Relaxed structures: ZrPtSe2Te2

The amount of Bi in a sheet of ZrPtSe2Te2 was varied, by putting it in place of one Te atom (next to 2 Pt and 1 Zr) in cells of 36, 24 and 12 atoms. In each cell the atoms and the in-plane lattice relaxed.

A sheet of ZrPtSe2Te2, relaxed in PBE (VASP):
6
Lattice="3.8782 0 0 0 6.4567 0 0 0 16.4863" pbc="T T F"
Se 1.939 1.051 6.528
Te 0 4.148 6.944
Zr 0 0.421 8.207
Pt 1.939 2.991 8.381
Te 1.939 5.293 9.828
Se 0 2.238 10.008

Bi substituting for Te (next to 2 Pt and 1 Zr) in a sheet of ZrPtSe2Te2, 8.33% Bi, relaxed in PBE (VASP):
36
Lattice="0 -12.9726 0 11.613 6.4863 0 0 0 16.4863" pbc="T T F"
Se 1.909 -5.391 6.527
Se 5.798 -5.422 6.515
Se 9.676 -5.427 6.539
Se 1.937 1.059 6.539
Se 5.815 1.064 6.515
Se 9.704 1.095 6.527
Bi 0 -8.79 6.933
Te 0 -2.284 6.942
Te 3.879 -2.302 6.923
Te 7.734 4.185 6.923
Te 3.865 -8.835 6.952
Te 7.748 -2.348 6.952
Zr 0 -12.535 8.223
Zr 3.863 -6.06 8.176
Zr 7.712 -6.063 8.22
Zr 3.901 0.423 8.22
Zr 7.75 0.427 8.176
Zr 0 -5.95 8.253
Pt 1.972 -10.044 8.412
Pt 9.641 -3.558 8.412
Pt 5.796 -3.49 8.377
Pt 1.942 -3.447 8.381
Pt 5.817 2.996 8.377
Pt 9.671 3.039 8.381
Te 1.899 -7.684 9.731
Te 9.714 -1.198 9.731
Te 5.778 -7.675 9.825
Te 1.955 -1.155 9.846
Te 5.835 -1.189 9.825
Te 9.658 5.331 9.846
Se 0 -10.726 10.017
Se 3.861 -4.246 9.988
Se 0 -4.147 10.029
Se 7.752 2.24 9.988
Se 7.63 -4.323 10.074
Se 3.983 2.164 10.074

Bi substituting for Te (next to 2 Pt and 1 Zr) in a sheet of ZrPtSe2Te2, 12.5% Bi, relaxed in PBE (VASP):
24
Lattice="7.748 6.5061 0 -7.748 6.5061 0 0 0 16.4863" pbc="T T F"
Se -5.814 7.563 6.522
Se -1.915 7.615 6.531
Se 1.915 7.615 6.531
Se 5.814 7.563 6.522
Te -3.859 4.166 6.942
Bi 0 4.201 6.942
Te 3.859 4.166 6.942
Te 0 10.715 6.949
Zr 0 0.431 8.21
Zr -3.855 6.938 8.2
Zr 3.855 6.938 8.2
Zr 0 7.053 8.244
Pt -1.972 2.93 8.398
Pt 1.972 2.93 8.398
Pt -1.94 9.55 8.393
Pt 1.94 9.55 8.393
Te -1.893 5.295 9.714
Te 1.893 5.295 9.714
Te -5.783 5.343 9.843
Te 5.783 5.343 9.843
Se 0 2.238 10.004
Se 0 8.847 10.028
Se -3.779 8.679 10.059
Se 3.779 8.679 10.059

Bi substituting for Te (next to 2 Pt and 1 Zr) in a sheet of ZrPtSe2Te2, 25% Bi, relaxed in PBE (VASP):
12
Lattice="-3.8969 6.5755 0 -3.8969 -6.5755 0 0 0 16.4863" pbc="T T F"
Se -5.824 1.11 6.53
Se -1.969 1.11 6.53
Bi -3.897 -2.315 6.962
Te -3.897 4.196 6.983
Zr -3.897 -6.124 8.167
Zr -3.897 0.554 8.28
Pt -5.819 2.99 8.407
Pt -1.974 2.99 8.407
Te -5.811 -1.204 9.7
Te -1.983 -1.204 9.7
Se -3.897 -4.32 9.973
Se -3.897 2.218 10.148

Bi substituting for Te (next to 2 Pt and 1 Zr) in a sheet of ZrPtSe2Te2, 25% Bi, relaxed in r2SCAN (GPAW):
12
Lattice="-3.878 6.5819 0 -3.878 -6.5819 0 0 0 16.4863" pbc="T T F"
Se -5.796 1.118 6.564
Se -1.96 1.118 6.564
Bi -3.878 -2.309 6.965
Te -3.878 4.194 6.968
Zr -3.878 -6.16 8.175
Zr -3.878 0.537 8.297
Pt -5.79 3.028 8.39
Pt -1.966 3.028 8.39
Te -5.786 -1.222 9.705
Te -1.97 -1.222 9.705
Se -3.878 -4.325 9.938
Se -3.878 2.214 10.129
